Relaxed structures: GaAl4Sb5

One point defect at a time was put into GaAl4Sb5: Sb-on-Al antisite (site 2 of 2); Sb-on-Ga antisite; Sb vacancy (next to 3 Al and 1 Ga). The perfect cell has 50 atoms. Its lattice was held, and the atoms relaxed.

A neutral Sb-on-Al antisite (site 2 of 2) in GaAl4Sb5 (Cm), 50-atom cell, relaxed in r2SCAN:
50
Lattice="8.7432 0 6.157 4.3716 0 -12.3139 -6.5574 10.9053 3.0785" pbc="T T T"
Sb 2.186 4.364 -10.767
Al 2.225 2.156 -9.273
Sb 0 6.75 -7.838
Sb 4.375 2.168 -7.696
Sb 8.733 2.159 -7.68
Sb 4.372 6.544 -7.692
Al 4.434 4.355 -6.167
Ga 8.735 0 -6.147
Sb 0.003 4.349 -6.143
Al 0.002 8.787 -6.144
Sb 6.596 4.363 -4.618
Sb -2.184 8.733 -4.618
Sb 2.186 8.74 -4.615
Sb 2.423 4.366 -4.451
Al 6.518 2.157 -3.118
Al 6.523 6.568 -3.114
Ga -2.192 10.897 -3.089
Al 2.2 2.137 -3.044
Al -2.209 6.587 -3.036
Al 2.207 6.59 -3.034
Sb 8.742 1.953 -1.698
Sb -4.373 10.903 -1.559
Sb -0.018 10.894 -1.57
Sb 4.384 10.895 -1.571
Sb -0.002 2.169 -1.539
Sb 4.378 2.156 -1.521
Sb -0.003 6.542 -1.537
Sb 4.387 6.564 -1.511
Al -0.019 4.355 -0.001
Al 4.307 4.357 -0.009
Al -4.379 8.741 0.011
Al 0.006 8.736 -0.008
Al 4.381 8.746 0.013
Sb 2.186 0.026 1.521
Sb 6.56 0 1.522
Sb 2.148 4.361 1.538
Sb 2.187 8.697 1.538
Sb -2.173 8.75 1.521
Sb 6.326 4.365 1.698
Al -2.15 6.57 3.044
Al 6.54 2.138 3.114
Al 2.187 2.185 3.076
Al 2.187 6.532 3.084
Ga 2.186 10.842 3.085
Ga -2.177 10.899 3.087
Sb 4.356 6.559 4.645
Al -0.009 8.739 6.148
Al 4.394 4.356 6.156
Sb 2.17 8.747 7.675
Ga 2.19 10.896 9.226

A neutral Sb-on-Al antisite (site 2 of 2) in GaAl4Sb5 (Cm), 50-atom cell, relaxed in PBEsol:
50
Lattice="8.721 0 6.1318 4.3605 0 -12.2637 -6.5408 10.8685 3.0659" pbc="T T T"
Sb 2.18 4.35 -10.723
Al 2.223 2.154 -9.232
Sb -0.001 6.718 -7.801
Sb 4.367 2.155 -7.664
Sb 8.714 2.152 -7.654
Ga 8.712 0.005 -6.12
Sb 0.005 4.331 -6.116
Al 4.422 4.339 -6.149
Al 0.003 8.756 -6.114
Sb 6.577 4.349 -4.605
Sb -2.179 8.707 -4.6
Sb 2.183 8.717 -4.595
Sb 2.413 4.352 -4.436
Al 6.495 2.156 -3.105
Al 6.502 6.542 -3.101
Ga -2.183 10.859 -3.072
Ga 6.542 10.856 -3.069
Al 2.187 2.125 -3.034
Al -2.2 6.568 -3.025
Al 2.196 6.574 -3.022
Sb 8.718 1.949 -1.689
Sb -4.362 10.863 -1.556
Sb -0.016 10.861 -1.561
Sb 4.369 10.863 -1.564
Sb 4.36 2.146 -1.518
Sb -0.002 2.157 -1.528
Sb -0.004 6.521 -1.528
Sb 4.372 6.544 -1.507
Al -0.018 4.339 0
Al 4.295 4.342 -0.017
Al -4.367 8.71 0.012
Al 0.005 8.709 -0.005
Al 4.368 8.72 0.014
Sb 2.18 0.021 1.512
Sb 6.544 -0.001 1.512
Sb 2.146 4.346 1.53
Sb -2.17 8.721 1.518
Sb 2.181 8.672 1.532
Sb 6.316 4.349 1.685
Al -2.142 6.546 3.034
Al 6.53 2.127 3.1
Al 2.184 2.175 3.061
Al 2.184 6.51 3.07
Ga 2.18 10.806 3.077
Ga -2.174 10.862 3.075
Sb 0.003 6.524 4.602
Sb 4.348 6.536 4.623
Al 4.385 4.341 6.127
Al -0.006 8.71 6.125
Sb 2.166 8.717 7.648

A neutral Sb-on-Ga antisite in GaAl4Sb5 (Cm), 50-atom cell, relaxed in r2SCAN:
50
Lattice="8.7432 0 6.157 4.3716 0 -12.3139 -6.5574 10.9053 3.0785" pbc="T T T"
Sb 4.373 2.395 -7.855
Sb 0.018 6.526 -7.713
Ga 8.821 0 -6.178
Al 0.038 8.71 -6.198
Sb 4.373 0 -6.148
Al 0.01 4.368 -6.136
Al 4.371 4.415 -6.144
Sb -2.185 8.511 -4.776
Sb 10.968 0 -4.633
Sb 2.189 4.36 -4.611
Sb 6.556 4.367 -4.614
Sb 2.189 8.731 -4.619
Sb 6.541 8.718 -4.59
Sb 1.939 0 -4.48
Sb 6.807 0 -4.476
Al 10.892 2.197 -3.118
Al 2.175 6.542 -3.085
Al 6.55 6.543 -3.059
Al 2.157 2.206 -3.038
Al 6.582 2.21 -3.041
Sb 4.351 6.527 -1.556
Sb -0.017 2.187 -1.511
Sb 4.369 2.166 -1.545
Sb 8.757 2.193 -1.513
Sb -0.001 6.539 -1.536
Ga 0.021 0 -0.001
Ga 4.351 0 -0.005
Ga 8.664 0 -0.019
Al -0.007 4.363 0.019
Al 4.38 4.357 -0.01
Al 0.024 8.696 0.038
Al 4.335 8.708 -0.039
Sb 2.186 0 1.527
Sb 6.516 0 1.522
Sb 6.558 4.33 1.541
Sb -2.207 4.378 1.522
Sb 2.204 4.379 1.522
Sb -2.188 8.739 1.533
Sb 2.2 8.712 1.566
Al 2.224 2.195 3.037
Al 6.561 2.16 3.08
Al -2.178 6.548 3.068
Al 2.196 6.537 3.099
Al 6.557 6.49 3.091
Sb 4.374 2.174 4.616
Sb 4.375 6.545 4.624
Sb 0 6.575 4.62
Al 4.361 4.364 6.15
Al 0.003 8.745 6.158
Al 4.343 8.699 6.198

A neutral Sb-on-Ga antisite in GaAl4Sb5 (Cm), 50-atom cell, relaxed in PBEsol:
50
Lattice="8.721 0 6.1318 4.3605 0 -12.2637 -6.5408 10.8685 3.0659" pbc="T T T"
Sb 4.361 2.377 -7.817
Sb 0.017 6.508 -7.679
Ga 8.801 0 -6.162
Al 0.042 8.686 -6.17
Sb 4.361 0 -6.116
Al 0.009 4.356 -6.11
Al 4.361 4.399 -6.114
Sb -2.18 8.492 -4.752
Sb 10.937 0 -4.621
Sb 2.184 4.345 -4.592
Sb 6.541 4.356 -4.595
Sb 2.187 8.701 -4.602
Sb 6.527 8.692 -4.573
Sb 1.932 0 -4.471
Sb 6.791 0 -4.467
Al 10.859 2.183 -3.103
Al 2.172 6.521 -3.07
Al 2.155 2.199 -3.026
Al 6.56 2.205 -3.032
Al 6.534 6.525 -3.044
Sb -0.014 2.176 -1.507
Sb 4.358 2.157 -1.538
Sb 8.729 2.186 -1.508
Sb 0 6.512 -1.529
Sb 4.341 6.508 -1.545
Ga 0.021 0 -0.002
Ga 4.342 0 -0.003
Ga 8.637 0 -0.027
Al -0.007 4.344 0.022
Al 4.367 4.342 -0.009
Al 0.019 8.663 0.034
Al 4.318 8.685 -0.037
Sb 2.18 0 1.516
Sb 6.501 0 1.512
Sb 6.54 4.32 1.534
Sb -2.2 4.36 1.521
Sb 2.197 4.36 1.519
Sb -2.183 8.712 1.528
Sb 2.188 8.682 1.558
Al 2.222 2.183 3.027
Al 6.549 2.154 3.065
Al -2.173 6.526 3.057
Al 2.189 6.513 3.087
Al 6.541 6.47 3.083
Sb 4.368 2.168 4.596
Sb -0.001 6.549 4.6
Sb 4.364 6.523 4.605
Al 4.352 4.348 6.127
Al 0.008 8.715 6.131
Al 4.335 8.669 6.172

A neutral Sb vacancy (next to 3 Al and 1 Ga) in GaAl4Sb5 (Cm), 50-atom cell, relaxed in r2SCAN:
49
Lattice="8.7432 0 6.157 4.3716 0 -12.3139 -6.5574 10.9053 3.0785" pbc="T T T"
Sb 2.088 4.198 -10.59
Al 6.535 2.156 -9.228
Al 2.157 6.517 -9.231
Sb 8.747 2.144 -7.699
Sb -0.049 6.525 -7.723
Sb 4.351 6.554 -7.669
Sb 4.347 2.147 -7.639
Al 4.308 4.344 -6.122
Al 8.741 4.317 -6.121
Al -0.004 8.711 -6.135
Ga 4.485 0.051 -6.01
Sb 1.98 4.292 -4.797
Sb 2.216 0.019 -4.639
Sb 6.54 4.368 -4.602
Sb -2.162 8.777 -4.563
Sb 2.209 8.752 -4.639
Sb 6.687 0.156 -4.426
Al 2.117 6.485 -3.162
Al 2.193 2.204 -3.12
Al -2.164 6.544 -3.095
Al 6.529 6.588 -3.128
Ga 2.189 10.899 -3.038
Al 10.719 1.956 -2.763
Al 6.811 2.417 -2.749
Sb 4.331 6.485 -1.599
Sb -0.003 2.199 -1.543
Sb 4.395 2.187 -1.545
Sb -0.02 6.52 -1.505
Sb 4.371 10.881 -1.504
Ga 9.047 0.298 -0.413
Al 8.488 4.105 -0.367
Ga 0.025 0.05 0.014
Ga 4.434 0.008 -0.011
Al 4.301 4.344 0.016
Al -4.371 8.729 -0.008
Al 0.042 8.746 0.01
Al 4.39 8.663 -0.015
Al -0.089 4.32 0.09
Sb 6.756 0.084 1.323
Sb 6.527 4.343 1.491
Sb -2.17 8.723 1.531
Sb 2.231 8.738 1.541
Sb 2.13 4.375 1.58
Al 6.558 2.149 3.023
Al 2.181 6.563 3.132
Sb 4.394 6.509 4.637
Sb -4.333 10.889 4.599
Al 0.03 8.829 6.066
Sb 2.166 8.794 7.677

A neutral Sb vacancy (next to 3 Al and 1 Ga) in GaAl4Sb5 (Cm), 50-atom cell, relaxed in PBEsol:
49
Lattice="8.721 0 6.1318 4.3605 0 -12.2637 -6.5408 10.8685 3.0659" pbc="T T T"
Sb 2.049 4.113 -10.471
Al 6.517 2.144 -9.184
Al 2.135 6.476 -9.195
Sb 8.737 2.126 -7.665
Sb -0.063 6.482 -7.683
Sb 4.333 2.137 -7.608
Sb 4.328 6.54 -7.633
Al 4.265 4.328 -6.09
Al 8.715 4.288 -6.072
Al -0.01 8.668 -6.106
Ga 4.516 0.079 -5.943
Sb 1.894 4.262 -4.85
Sb 2.22 0.023 -4.62
Sb 6.498 4.334 -4.582
Sb 2.215 8.73 -4.625
Sb -2.154 8.777 -4.527
Sb 6.711 0.21 -4.345
Al 2.091 6.431 -3.184
Al 2.178 2.222 -3.127
Al -2.153 6.524 -3.092
Al 6.509 6.565 -3.135
Ga 2.19 10.855 -3.005
Al 10.594 1.858 -2.597
Al 6.875 2.488 -2.63
Sb 4.389 2.183 -1.569
Sb 4.309 6.444 -1.617
Sb -0.007 2.208 -1.539
Sb -0.019 6.492 -1.488
Sb 4.374 10.858 -1.475
Ga 9.148 0.377 -0.519
Al 8.366 3.98 -0.512
Ga 4.446 0.016 -0.026
Ga 0.029 0.065 0.021
Al 4.27 4.316 0.015
Al 4.381 8.615 -0.027
Al -4.356 8.7 -0.01
Al 0.061 8.726 0.01
Al -0.136 4.296 0.128
Sb 6.81 0.117 1.246
Sb 6.517 4.339 1.459
Sb -2.153 8.687 1.525
Sb 2.108 4.369 1.581
Sb 2.244 8.732 1.553
Al 6.541 2.141 2.986
Al 2.174 6.553 3.137
Sb 4.397 6.473 4.625
Sb -4.299 10.845 4.575
Al 0.036 8.838 6.007
Sb 2.157 8.783 7.642
